Relaxed structures: Cs2ZnSi

Films of Cs2ZnSi with (010) faces were cut to different thicknesses. Each has the bulk's composition, and bare surfaces. Indices refer to the conventional cell of the ordered crystal (Cmcm). The in-plane lattice was held at the bulk's, and all atoms relaxed.

The (010) surface of Cs2ZnSi (Cmcm), 7.8 Å film, relaxed in r2SCAN:
16
Lattice="6.6572 0 0 0 11.6308 0 0 0 20.2645" pbc="T T F"
Cs 4.993 2.851 6.316
Cs 4.993 8.78 6.316
Si 4.993 5.815 8.369
Si 4.993 0 8.625
Cs 1.664 2.78 8.778
Cs 1.664 8.851 8.778
Zn 0.035 5.815 9.967
Zn 3.293 5.815 9.967
Zn 3.364 0 10.298
Zn 6.622 0 10.298
Cs 4.993 3.035 11.487
Cs 4.993 8.595 11.487
Si 1.664 5.815 11.639
Si 1.664 0 11.896
Cs 1.664 2.965 13.949
Cs 1.664 8.666 13.949

The (010) surface of Cs2ZnSi (Cmcm), 7.8 Å film, relaxed in PBEsol:
16
Lattice="6.5082 0 0 0 11.3985 0 0 0 20.2645" pbc="T T F"
Cs 4.881 2.682 6.35
Cs 4.881 8.716 6.35
Si 4.881 5.699 8.112
Si 4.881 0 8.816
Cs 1.627 2.531 8.843
Cs 1.627 8.867 8.843
Zn 0.089 5.699 9.687
Zn 3.165 5.699 9.687
Zn 3.343 0 10.578
Zn 6.419 0 10.578
Cs 4.881 3.168 11.422
Si 1.627 5.699 11.449
Cs 4.881 8.23 11.422
Si 1.627 0 12.153
Cs 1.627 3.017 13.915
Cs 1.627 8.381 13.915

The (010) surface of Cs2ZnSi (Cmcm), 11.6 Å film, relaxed in r2SCAN:
24
Lattice="6.6572 0 0 0 11.6308 0 0 0 24.1472" pbc="T T F"
Cs 4.993 2.65 5.671
Cs 4.993 8.981 5.671
Si 4.993 5.815 6.856
Zn 0.166 5.815 8.275
Zn 3.162 5.815 8.275
Cs 1.664 2.051 9.28
Cs 1.664 9.58 9.28
Si 1.664 5.815 10.044
Si 4.993 0 10.415
Cs 4.993 3.878 10.819
Cs 4.993 7.753 10.819
Zn 0 0 12.074
Zn 3.329 0 12.074
Cs 1.664 3.878 13.329
Cs 1.664 7.753 13.329
Si 1.664 0 13.732
Si 4.993 5.815 14.103
Cs 4.993 2.051 14.868
Cs 4.993 9.58 14.868
Zn 3.495 5.815 15.872
Zn 6.491 5.815 15.872
Si 1.664 5.815 17.291
Cs 1.664 2.65 18.476
Cs 1.664 8.981 18.476

The (010) surface of Cs2ZnSi (Cmcm), 11.6 Å film, relaxed in PBEsol:
24
Lattice="6.5082 0 0 0 11.3985 0 0 0 24.1472" pbc="T T F"
Cs 4.881 2.529 5.891
Cs 4.881 8.87 5.891
Si 4.881 5.699 6.856
Zn 0.167 5.699 8.322
Zn 3.087 5.699 8.322
Cs 1.627 2.016 9.337
Cs 1.627 9.383 9.337
Si 1.627 5.699 10.13
Si 4.881 0 10.374
Cs 4.881 3.798 10.84
Cs 4.881 7.6 10.84
Zn 0 0 12.074
Zn 3.254 0 12.074
Cs 1.627 3.798 13.307
Cs 1.627 7.6 13.307
Si 1.627 0 13.774
Si 4.881 5.699 14.017
Cs 4.881 2.016 14.81
Cs 4.881 9.383 14.81
Zn 3.421 5.699 15.825
Zn 6.341 5.699 15.825
Si 1.627 5.699 17.291
Cs 1.627 2.529 18.257
Cs 1.627 8.87 18.257

The (010) surface of Cs2ZnSi (Cmcm), 15.5 Å film, relaxed in r2SCAN:
32
Lattice="6.6572 0 0 0 11.6308 0 0 0 28.0299" pbc="T T F"
Cs 4.993 2.513 6.138
Cs 4.993 9.118 6.138
Si 4.993 5.815 7.081
Zn 0.144 5.815 8.525
Zn 3.184 5.815 8.525
Cs 1.664 2.133 9.13
Cs 1.664 9.498 9.13
Si 4.993 0 9.924
Si 1.664 5.815 10.286
Cs 4.993 3.837 10.982
Cs 4.993 7.794 10.982
Zn 3.366 0 11.629
Zn 6.62 0 11.629
Si 1.664 0 13.26
Cs 1.664 3.928 13.463
Cs 1.664 7.703 13.463
Cs 4.993 1.887 14.567
Cs 4.993 9.743 14.567
Si 4.993 5.815 14.77
Zn 0.037 5.815 16.401
Zn 3.291 5.815 16.401
Cs 1.664 1.978 17.048
Cs 1.664 9.652 17.048
Si 4.993 0 17.744
Si 1.664 5.815 18.106
Cs 4.993 3.683 18.9
Cs 4.993 7.948 18.9
Zn 3.473 0 19.505
Zn 6.513 0 19.505
Si 1.664 0 20.949
Cs 1.664 3.302 21.892
Cs 1.664 8.328 21.892

The (010) surface of Cs2ZnSi (Cmcm), 15.5 Å film, relaxed in PBEsol:
32
Lattice="6.5082 0 0 0 11.3985 0 0 0 28.0299" pbc="T T F"
Cs 4.881 2.428 6.281
Cs 4.881 8.97 6.281
Si 4.881 5.699 7.081
Zn 0.148 5.699 8.567
Zn 3.106 5.699 8.567
Cs 1.627 2.089 9.228
Cs 1.627 9.31 9.228
Si 4.881 0 9.944
Si 1.627 5.699 10.369
Cs 4.881 3.762 11.015
Cs 4.881 7.636 11.015
Zn 3.297 0 11.692
Zn 6.465 0 11.692
Si 1.627 0 13.356
Cs 1.627 3.838 13.452
Cs 1.627 7.561 13.452
Cs 4.881 1.861 14.578
Cs 4.881 9.537 14.578
Si 4.881 5.699 14.674
Zn 0.043 5.699 16.338
Zn 3.211 5.699 16.338
Cs 1.627 1.937 17.015
Cs 1.627 9.462 17.015
Si 4.881 0 17.661
Si 1.627 5.699 18.086
Cs 4.881 3.611 18.802
Cs 4.881 7.788 18.802
Zn 3.402 0 19.463
Zn 6.36 0 19.463
Si 1.627 0 20.949
Cs 1.627 3.271 21.749
Cs 1.627 8.128 21.749

The (010) surface of Cs2ZnSi (Cmcm), 19.4 Å film, relaxed in r2SCAN:
40
Lattice="6.6572 0 0 0 11.6308 0 0 0 31.9127" pbc="T T F"
Cs 4.993 2.585 5.845
Cs 4.993 9.046 5.845
Si 4.993 5.815 6.879
Zn 0.153 5.815 8.312
Zn 3.175 5.815 8.312
Cs 1.664 2.074 9.185
Cs 1.664 9.557 9.185
Si 1.664 5.815 10.073
Si 4.993 0 10.205
Cs 4.993 3.876 10.852
Cs 4.993 7.755 10.852
Zn 3.334 0 11.873
Zn 6.652 0 11.873
Cs 1.664 3.891 13.271
Cs 1.664 7.739 13.271
Si 1.664 0 13.537
Si 4.993 5.815 14.314
Cs 4.993 1.928 14.713
Cs 4.993 9.703 14.713
Zn 0 5.815 15.956
Zn 3.329 5.815 15.956
Cs 1.664 1.928 17.199
Cs 1.664 9.703 17.199
Si 1.664 5.815 17.599
Si 4.993 0 18.375
Cs 4.993 3.891 18.641
Cs 4.993 7.739 18.641
Zn 0.005 0 20.04
Zn 3.324 0 20.04
Cs 1.664 3.876 21.061
Cs 1.664 7.755 21.061
Si 1.664 0 21.708
Si 4.993 5.815 21.84
Cs 4.993 2.074 22.728
Cs 4.993 9.557 22.728
Zn 3.482 5.815 23.601
Zn 6.504 5.815 23.601
Si 1.664 5.815 25.033
Cs 1.664 2.585 26.067
Cs 1.664 9.046 26.067

The (010) surface of Cs2ZnSi (Cmcm), 19.4 Å film, relaxed in PBEsol:
40
Lattice="6.5082 0 0 0 11.3985 0 0 0 31.9127" pbc="T T F"
Cs 4.881 2.492 6.024
Cs 4.881 8.906 6.024
Si 4.881 5.699 6.92
Zn 0.156 5.699 8.397
Zn 3.098 5.699 8.397
Cs 1.627 2.037 9.283
Cs 1.627 9.361 9.283
Si 4.881 0 10.227
Si 1.627 5.699 10.2
Cs 4.881 3.794 10.915
Cs 4.881 7.605 10.915
Zn 3.262 0 11.936
Zn 6.5 0 11.936
Cs 1.627 3.804 13.302
Cs 1.627 7.595 13.302
Si 1.627 0 13.635
Si 4.881 5.699 14.275
Cs 4.881 1.899 14.74
Cs 4.881 9.5 14.74
Zn 0 5.699 15.956
Zn 3.254 5.699 15.956
Cs 1.627 1.899 17.173
Cs 1.627 9.5 17.173
Si 1.627 5.699 17.637
Si 4.881 0 18.278
Cs 4.881 3.804 18.611
Cs 4.881 7.595 18.611
Zn 0.008 0 19.977
Zn 3.246 0 19.977
Cs 1.627 3.794 20.997
Cs 1.627 7.605 20.997
Si 1.627 0 21.686
Si 4.881 5.699 21.713
Cs 4.881 2.037 22.63
Cs 4.881 9.361 22.63
Zn 3.41 5.699 23.515
Zn 6.352 5.699 23.515
Si 1.627 5.699 24.993
Cs 1.627 2.492 25.889
Cs 1.627 8.906 25.889
